Trigonal HgZn4S4Te from first principles

This crystal was derived from CdZn4S4Te (R3m; itself made from ZnS by substitution) by replacing Cd by Hg.

How was it computed?
r2SCAN: meta-GGA DFT (our DFT code), gave the structure
HSE06: hybrid DFT (VASP), at the r2SCAN geometry

Computing times, on virtual CPUs of a shared AMD EPYC server
Method | k-points | One run
r2SCAN (our DFT code) | 7×7×7 | 2.5 min on 1 CPU
TASK (VASP) | 7×7×7 | not given
r2SCAN+rVV10 (our DFT code) | 7×7×7 | 70 s on 1 CPU
HSE06 (VASP) | 4×4×4 | not given
HSEsol+SOC (our DFT code) | 4×4×4 | 4.6 min on 8 CPUs
One run is the wall time to compute the 10-atom cell from scratch, at fixed geometry with those k-points, plus any analysis of its bands, orbitals and charges, which differs between methods. Semilocal runs correct the energies, forces and stresses of HSE06 (VASP) for a coarse k-mesh, and a single run's time leaves them out.

Spin-orbit coupling is left out of the properties listed below, though the crystal holds Hg and Te. The formation energy's elemental references include the S8 molecule. For the thermal conductivity, force constants were fitted to randomly displaced supercells, with k-meshes of their own, for the phonons' Boltzmann equation with three-phonon, four-phonon and isotope scattering. The crystal is perfect, ordered and at its 0 K volume, and conduction and scattering by electrons are left out. With r2SCAN or PBEsol, half of about 90 measured crystals came within a fifth and nine in ten within a factor of 2, not counting the softest and most anharmonic, for which no value is given. Heat that tunnels between modes is added, by Wigner's formula. Where a gap was too narrow for Born charges, long-range dipole forces are left out, which in tests changed a value by up to about 10%. A random alloy can conduct several times less than an ordered one, and tens of times less if its masses differ widely. A learned potential lacks long-range dipole forces, and is typically 10 to 25% from DFT. The HSE06 k-mesh is coarse, which can put its gap about 0.05 eV off.

What does the calculation predict?
Method | Band gap (eV) | Formation energy (eV/atom) | Volume per atom (Å³) | Mean lattice thermal conductivity at 300 K (W/(m K))
r2SCAN | 0.34 | −0.696 | 22.51 | 2.61
HSE06 | 0.85 | n/a | n/a | n/a

In r2SCAN the valence edge is mainly Te p; the conduction edge is mainly Zn s, Hg s and S s. With a new fit of force constants to other supercells, with denser k-meshes, and a denser mesh of phonons, r2SCAN gives a mean lattice thermal conductivity at 300 K of 3.32 W/(m K). LDA in the program VASP disagrees on the band gap, giving 0.00 eV. PBEsol in our DFT code disagrees on the band gap, giving 0.00 eV.

What is known of its stability?
At 0 K, r2SCAN finds no imaginary vibration at the zone centre.

Where are the atoms?
The crystal is trigonal, R3m (No. 160, hexagonal axes), with a = 3.979 Å, c = 49.235 Å. Its sites are S 3a (0, 0, 0.3105), 3a (0, 0, 0.9157), 3a (0, 0, 0.5208), 3a (0, 0, 0.0502); Zn 3a (0, 0, 0.2632), 3a (0, 0, 0.8683), 3a (0, 0, 0.4738), 3a (0, 0, 0.7310); Hg 3a (0, 0, 0.9988); Te 3a (0, 0, 0.7845).